Relaxed structures: KIBr2

In KIBr2, every K atom was replaced by Li, Na or Rb. Each began in the structure of KIBr2, and the atoms and the lattice relaxed within its symmetry.

KIBr2 (R-3m), relaxed in HSE06 (our DFT code):
{"group": "R-3m", "cell": {"a": 5.317, "c": 24.558}, "sites": [["Br", "6c", 0, 0, 0.3899], ["I", "3b", 0, 0, 0.5], ["K", "3a", 0, 0, 0]]}

KIBr2 (R-3m), relaxed in PBEsol (our DFT code):
{"group": "R-3m", "cell": {"a": 5.274, "c": 23.939}, "sites": [["Br", "6c", 0, 0, 0.3869], ["I", "3b", 0, 0, 0.5], ["K", "3a", 0, 0, 0]]}

KIBr2 (R-3m), relaxed in PBEsol+D3 (SIESTA):
{"group": "R-3m", "cell": {"a": 5.106, "c": 23.633}, "sites": [["Br", "6c", 0, 0, 0.385], ["I", "3b", 0, 0, 0.5], ["K", "3a", 0, 0, 0]]}

LiIBr2 (R-3m), relaxed in HSE06 (our DFT code):
{"group": "R-3m", "cell": {"a": 4.265, "c": 24.323}, "sites": [["Br", "6c", 0, 0, 0.3888], ["I", "3b", 0, 0, 0.5], ["Li", "3a", 0, 0, 0]]}

LiIBr2 (R-3m), relaxed in PBEsol (our DFT code):
{"group": "R-3m", "cell": {"a": 4.169, "c": 24.164}, "sites": [["Br", "6c", 0, 0, 0.388], ["I", "3b", 0, 0, 0.5], ["Li", "3a", 0, 0, 0]]}

LiIBr2 (R-3m), relaxed in PBEsol+D3 (SIESTA):
{"group": "R-3m", "cell": {"a": 4.015, "c": 24.329}, "sites": [["Br", "6c", 0, 0, 0.3882], ["I", "3b", 0, 0, 0.5], ["Li", "3a", 0, 0, 0]]}

NaIBr2 (R-3m), relaxed in HSE06 (our DFT code):
{"group": "R-3m", "cell": {"a": 4.657, "c": 24.665}, "sites": [["Br", "6c", 0, 0, 0.3903], ["I", "3b", 0, 0, 0.5], ["Na", "3a", 0, 0, 0]]}

NaIBr2 (R-3m), relaxed in PBEsol (our DFT code):
{"group": "R-3m", "cell": {"a": 4.589, "c": 24.422}, "sites": [["Br", "6c", 0, 0, 0.3892], ["I", "3b", 0, 0, 0.5], ["Na", "3a", 0, 0, 0]]}

NaIBr2 (R-3m), relaxed in PBEsol+D3 (SIESTA) (doubtful: it relaxed to a cell whose proportions differ from the given one's by over 8%):
{"group": "R-3m", "cell": {"a": 4.308, "c": 24.88}, "sites": [["Br", "6c", 0, 0, 0.3909], ["I", "3b", 0, 0, 0.5], ["Na", "3a", 0, 0, 0]]}

RbIBr2 (R-3m), relaxed in HSE06 (our DFT code):
{"group": "R-3m", "cell": {"a": 5.621, "c": 24.425}, "sites": [["Br", "6c", 0, 0, 0.3893], ["I", "3b", 0, 0, 0.5], ["Rb", "3a", 0, 0, 0]]}

RbIBr2 (R-3m), relaxed in PBEsol (our DFT code):
{"group": "R-3m", "cell": {"a": 5.574, "c": 23.682}, "sites": [["Br", "6c", 0, 0, 0.3857], ["I", "3b", 0, 0, 0.5], ["Rb", "3a", 0, 0, 0]]}

RbIBr2 (R-3m), relaxed in PBEsol+D3 (SIESTA):
{"group": "R-3m", "cell": {"a": 5.493, "c": 22.61}, "sites": [["Br", "6c", 0, 0, 0.3799], ["I", "3b", 0, 0, 0.5], ["Rb", "3a", 0, 0, 0]]}

RbIBr2 (R-3m), held on the lattice of KIBr2, relaxed in HSE06 (our DFT code):
{"group": "R-3m", "cell": {"a": 5.317, "c": 24.56}, "sites": [["Br", "6c", 0, 0, 0.3906], ["I", "3b", 0, 0, 0.5], ["Rb", "3a", 0, 0, 0]]}

RbIBr2 (R-3m), held on the lattice of KIBr2, relaxed in PBEsol (our DFT code):
{"group": "R-3m", "cell": {"a": 5.274, "c": 23.939}, "sites": [["Br", "6c", 0, 0, 0.3877], ["I", "3b", 0, 0, 0.5], ["Rb", "3a", 0, 0, 0]]}

RbIBr2 (R-3m), held on the lattice of KIBr2, relaxed in PBEsol+D3 (SIESTA):
{"group": "R-3m", "cell": {"a": 5.105, "c": 23.634}, "sites": [["Br", "6c", 0, 0, 0.3861], ["I", "3b", 0, 0, 0.5], ["Rb", "3a", 0, 0, 0]]}
